Relaxed structures: Ti2Pd2AlSb

In Ti2Pd2AlSb, one Pd atom in 8 was replaced by Ag or Au. All runs used one cell of 24 atoms, in which the atoms and the lattice relaxed.

Ag substituting for Pd in Ti2Pd2AlSb (I-42d), 1 in 8, relaxed in r2SCAN (VASP):
24
Lattice="-3.0441 3.0475 -6.0944 3.0509 -3.0476 -6.0979 -6.0953 -6.0954 0.0034" pbc="T T T"
Ti -0.018 -0.035 -9.231
Ti -2.993 -3.014 -9.119
Ag -4.567 -4.487 -7.618
Pd -1.513 -1.595 -7.622
Ti 0.008 -3.053 -6.158
Ti -6.139 -3.016 -6.123
Al -3.016 -3.023 -6.071
Sb -0.002 -0.011 -6.082
Ti -3.02 -6.131 -6.008
Ti -3.045 0.002 -6.033
Pd -4.499 -7.631 -4.564
Pd -1.588 -4.573 -4.571
Pd -4.495 -1.521 -4.572
Pd -1.598 1.518 -4.572
Al -3.074 -6.068 -3.065
Sb -6.085 -3.058 -3.056
Ti -3.046 -3.047 -3.107
Sb -0.007 -3.044 -3.044
Al -3.037 -0.011 -3.045
Ti -0.005 -0.007 -2.983
Pd -4.577 -4.643 -1.518
Pd -1.525 -1.454 -1.524
Sb -3.042 -3.043 -0.006
Al -0.01 -0.01 -0.006

Ag substituting for Pd in Ti2Pd2AlSb (I-42d), 1 in 8, relaxed in PBEsol (VASP):
24
Lattice="-3.0225 3.0267 -6.0503 3.0307 -3.0267 -6.0545 -6.0528 -6.053 0.0041" pbc="T T T"
Ti -0.017 -0.034 -9.157
Ti -2.974 -2.994 -9.06
Ag -4.534 -4.456 -7.563
Pd -1.503 -1.58 -7.567
Ti -6.093 -2.996 -6.071
Ti 0.009 -3.032 -6.106
Ti -2.999 -6.087 -5.974
Al -2.994 -3.002 -6.027
Ti -3.024 0.002 -5.996
Sb -0.002 -0.011 -6.039
Pd -4.47 -7.577 -4.531
Pd -1.574 -4.542 -4.538
Pd -4.466 -1.512 -4.539
Pd -1.583 1.508 -4.538
Ti -3.024 -3.026 -3.076
Al -3.052 -6.027 -3.044
Sb -6.042 -3.037 -3.032
Sb -0.006 -3.023 -3.022
Al -3.017 -0.01 -3.022
Ti -0.004 -0.007 -2.968
Pd -4.543 -4.608 -1.506
Pd -1.514 -1.448 -1.512
Sb -3.02 -3.021 -0.005
Al -0.009 -0.009 -0.006

Au substituting for Pd in Ti2Pd2AlSb (I-42d), 1 in 8, relaxed in r2SCAN (VASP):
24
Lattice="-3.043 3.0472 -6.0977 3.0481 -3.0471 -6.1002 -6.0914 -6.0946 0.0026" pbc="T T T"
Ti -0.014 -0.026 -9.231
Ti -3.003 -3.019 -9.118
Au -4.566 -4.469 -7.62
Pd -1.516 -1.597 -7.628
Ti 0.008 -3.056 -6.163
Ti -6.128 -3.019 -6.13
Al -3.013 -3.021 -6.071
Sb -0.019 -0.028 -6.071
Ti -3.025 -6.121 -6.016
Ti -3.049 0.003 -6.038
Pd -4.492 -7.625 -4.568
Pd -1.59 -4.573 -4.574
Pd -4.496 -1.521 -4.574
Pd -1.596 1.523 -4.575
Al -3.074 -6.067 -3.072
Sb -6.067 -3.073 -3.07
Ti -3.039 -3.044 -3.108
Sb -0.002 -3.046 -3.05
Al -3.037 -0.006 -3.05
Ti -0.005 -0.01 -2.98
Pd -4.571 -4.644 -1.517
Pd -1.523 -1.456 -1.525
Sb -3.044 -3.044 -0.003
Al -0.009 -0.006 -0.003

Au substituting for Pd in Ti2Pd2AlSb (I-42d), 1 in 8, relaxed in PBEsol (VASP):
24
Lattice="-3.0228 3.0273 -6.0528 3.0288 -3.0273 -6.0558 -6.0513 -6.0542 0.003" pbc="T T T"
Ti -0.013 -0.025 -9.156
Ti -2.984 -3 -9.058
Au -4.535 -4.441 -7.565
Pd -1.506 -1.583 -7.572
Ti -6.086 -3 -6.079
Ti 0.009 -3.036 -6.111
Ti -3.005 -6.08 -5.981
Al -2.991 -2.999 -6.025
Ti -3.028 0.003 -6
Sb -0.019 -0.028 -6.025
Pd -4.466 -7.576 -4.534
Pd -1.576 -4.543 -4.54
Pd -4.469 -1.511 -4.541
Pd -1.583 1.512 -4.541
Al -3.055 -6.026 -3.051
Ti -3.019 -3.024 -3.078
Sb -6.026 -3.053 -3.048
Sb -0.002 -3.026 -3.027
Al -3.018 -0.007 -3.027
Ti -0.005 -0.01 -2.965
Pd -4.54 -4.61 -1.505
Pd -1.513 -1.449 -1.513
Sb -3.023 -3.023 -0.003
Al -0.008 -0.006 -0.002
